Relaxed structures: ScAlPAs

In ScAlPAs, every Sc atom was replaced by Sb or Bi. Each began in the structure of ScAlPAs, and the atoms and the lattice relaxed within its symmetry.

ScAlPAs (Pmm2), relaxed in PBEsol (VASP):
{"group": "Pmm2", "cell": {"a": 3.98, "b": 4.057, "c": 5.966}, "sites": [["Al", "1d", 0.5, 0.5, 0.5082], ["As", "1c", 0.5, 0, 0.271], ["P", "1b", 0, 0.5, 0.7315], ["Sc", "1a", 0, 0, 0.9892]]}

SbAlPAs (Pmm2), unstable to distortion according to a learned potential, relaxed in PBEsol (VASP):
{"group": "Pmm2", "cell": {"a": 3.915, "b": 5.286, "c": 4.117}, "sites": [["Al", "1d", 0.5, 0.5, 0.4595], ["As", "1c", 0.5, 0, 0.3351], ["P", "1b", 0, 0.5, 0.8129], ["Sb", "1a", 0, 0, 0.8924]]}

BiAlPAs (Pmm2), unstable to distortion according to a learned potential, relaxed in PBEsol (VASP):
{"group": "Pmm2", "cell": {"a": 4.044, "b": 4.269, "c": 6.28}, "sites": [["Al", "1d", 0.5, 0.5, 0.5083], ["As", "1c", 0.5, 0, 0.3027], ["Bi", "1a", 0, 0, 0.9836], ["P", "1b", 0, 0.5, 0.7053]]}
